Relaxed structures: Pb5CdSe3Te3

In Pb5CdSe3Te3, one Te atom in 12 (site 3 of 3) was replaced by S or Sb. All runs used one cell of 48 atoms, in which the atoms and the lattice relaxed.

Pb5CdSe3Te3 (P3m1), relaxed in r2SCAN:
{"group": "P3m1", "cell": {"a": 4.434, "c": 21.728}, "sites": [["Cd", "1b", "1/3", "2/3", 0.0819], ["Pb", "1a", 0, 0, 0.4107], ["Pb", "1a", 0, 0, 0.9338], ["Pb", "1b", "1/3", "2/3", 0.5923], ["Pb", "1c", "2/3", "1/3", 0.2296], ["Pb", "1c", "2/3", "1/3", 0.7525], ["Se", "1a", 0, 0, 0.1486], ["Se", "1a", 0, 0, 0.6718], ["Se", "1c", "2/3", "1/3", 0.0146], ["Te", "1b", "1/3", "2/3", 0.3202], ["Te", "1b", "1/3", "2/3", 0.8428], ["Te", "1c", "2/3", "1/3", 0.5013]]}

S substituting for Te (site 3 of 3) in Pb5CdSe3Te3 (P3m1), 1 in 12, relaxed in r2SCAN:
{"group": "P3m1", "cell": {"a": 8.836, "c": 21.651}, "sites": [["Cd", "1a", 0, 0, 0.0822], ["Cd", "3d", 0.0055, 0.5028, 0.0796], ["Pb", "1a", 0, 0, 0.592], ["Pb", "1b", "1/3", "2/3", 0.2294], ["Pb", "1b", "1/3", "2/3", 0.7525], ["Pb", "1c", "2/3", "1/3", 0.4104], ["Pb", "1c", "2/3", "1/3", 0.9345], ["Pb", "3d", 0.1595, 0.3191, 0.9293], ["Pb", "3d", 0.1669, 0.3338, 0.4119], ["Pb", "3d", 0.3182, 0.1591, 0.7576], ["Pb", "3d", 0.3351, 0.1676, 0.229], ["Pb", "3d", 0.5021, 0.0041, 0.5953], ["S", "1a", 0, 0, 0.8428], ["Se", "1b", "1/3", "2/3", 0.0079], ["Se", "1c", "2/3", "1/3", 0.1469], ["Se", "1c", "2/3", "1/3", 0.6785], ["Se", "3d", 0.1661, 0.3322, 0.6726], ["Se", "3d", 0.1677, 0.3354, 0.147], ["Se", "3d", 0.3321, 0.1661, 0.0133], ["Te", "1a", 0, 0, 0.3201], ["Te", "1b", "1/3", "2/3", 0.5034], ["Te", "3d", 0, 0.5, 0.3199], ["Te", "3d", 0.3346, 0.1673, 0.5019], ["Te", "3d", 0.5002, 0.0005, 0.8425]]}

S substituting for Te (site 3 of 3) in Pb5CdSe3Te3 (P3m1), 1 in 12, relaxed in PBEsol:
{"group": "P3m1", "cell": {"a": 8.73, "c": 21.341}, "sites": [["Cd", "1a", 0, 0, 0.0821], ["Cd", "3d", 0.0059, 0.5029, 0.079], ["Pb", "1a", 0, 0, 0.5922], ["Pb", "1b", "1/3", "2/3", 0.2288], ["Pb", "1b", "1/3", "2/3", 0.7524], ["Pb", "1c", "2/3", "1/3", 0.41], ["Pb", "1c", "2/3", "1/3", 0.9345], ["Pb", "3d", 0.1588, 0.3176, 0.9294], ["Pb", "3d", 0.1668, 0.3337, 0.4114], ["Pb", "3d", 0.3182, 0.1591, 0.7577], ["Pb", "3d", 0.3353, 0.1676, 0.2283], ["Pb", "3d", 0.5021, 0.0043, 0.5954], ["S", "1a", 0, 0, 0.8436], ["Se", "1b", "1/3", "2/3", 0.0081], ["Se", "1c", "2/3", "1/3", 0.1464], ["Se", "1c", "2/3", "1/3", 0.6798], ["Se", "3d", 0.1661, 0.3322, 0.6726], ["Se", "3d", 0.1677, 0.3355, 0.1468], ["Se", "3d", 0.3323, 0.1662, 0.0142], ["Te", "1a", 0, 0, 0.3199], ["Te", "1b", "1/3", "2/3", 0.5039], ["Te", "3d", 0.0001, 0.5, 0.3197], ["Te", "3d", 0.3347, 0.1673, 0.502], ["Te", "3d", 0.5, 0, 0.8429]]}

Sb substituting for Te (site 3 of 3) in Pb5CdSe3Te3 (P3m1), 1 in 12, relaxed in r2SCAN:
{"group": "P3m1", "cell": {"a": 8.84, "c": 21.763}, "sites": [["Cd", "1a", 0, 0, 0.082], ["Cd", "3d", 0.0038, 0.5019, 0.0802], ["Pb", "1a", 0, 0, 0.5925], ["Pb", "1b", "1/3", "2/3", 0.2303], ["Pb", "1b", "1/3", "2/3", 0.7527], ["Pb", "1c", "2/3", "1/3", 0.4112], ["Pb", "1c", "2/3", "1/3", 0.9346], ["Pb", "3d", 0.1621, 0.3243, 0.931], ["Pb", "3d", 0.1672, 0.3344, 0.4111], ["Pb", "3d", 0.3256, 0.1628, 0.7556], ["Pb", "3d", 0.3332, 0.1666, 0.2292], ["Pb", "3d", 0.5014, 0.0028, 0.5938], ["Sb", "1a", 0, 0, 0.8435], ["Se", "1b", "1/3", "2/3", 0.0171], ["Se", "1c", "2/3", "1/3", 0.1467], ["Se", "1c", "2/3", "1/3", 0.6705], ["Se", "3d", 0.1658, 0.3317, 0.1489], ["Se", "3d", 0.1669, 0.3338, 0.6716], ["Se", "3d", 0.3319, 0.166, 0.0141], ["Te", "1a", 0, 0, 0.3195], ["Te", "1b", "1/3", "2/3", 0.5008], ["Te", "3d", 0, 0.5, 0.32], ["Te", "3d", 0.3333, 0.1666, 0.5012], ["Te", "3d", 0.5001, 0.0002, 0.8428]]}

Sb substituting for Te (site 3 of 3) in Pb5CdSe3Te3 (P3m1), 1 in 12, relaxed in PBEsol:
{"group": "P3m1", "cell": {"a": 8.733, "c": 21.443}, "sites": [["Cd", "1a", 0, 0, 0.0812], ["Cd", "3d", 0.0032, 0.5016, 0.0799], ["Pb", "1a", 0, 0, 0.5927], ["Pb", "1b", "1/3", "2/3", 0.2293], ["Pb", "1b", "1/3", "2/3", 0.7529], ["Pb", "1c", "2/3", "1/3", 0.4108], ["Pb", "1c", "2/3", "1/3", 0.9344], ["Pb", "3d", 0.1627, 0.3254, 0.9316], ["Pb", "3d", 0.1671, 0.3343, 0.4107], ["Pb", "3d", 0.3262, 0.1631, 0.7552], ["Pb", "3d", 0.3335, 0.1667, 0.2286], ["Pb", "3d", 0.5014, 0.0027, 0.5938], ["Sb", "1a", 0, 0, 0.8439], ["Se", "1b", "1/3", "2/3", 0.0164], ["Se", "1c", "2/3", "1/3", 0.1468], ["Se", "1c", "2/3", "1/3", 0.672], ["Se", "3d", 0.1664, 0.3328, 0.1483], ["Se", "3d", 0.1669, 0.3339, 0.6719], ["Se", "3d", 0.3322, 0.1661, 0.0152], ["Te", "1a", 0, 0, 0.3196], ["Te", "1b", "1/3", "2/3", 0.5016], ["Te", "3d", 0.3333, 0.1666, 0.5013], ["Te", "3d", 0.5, 0, 0.3197], ["Te", "3d", 0.5, 0.0001, 0.8434]]}
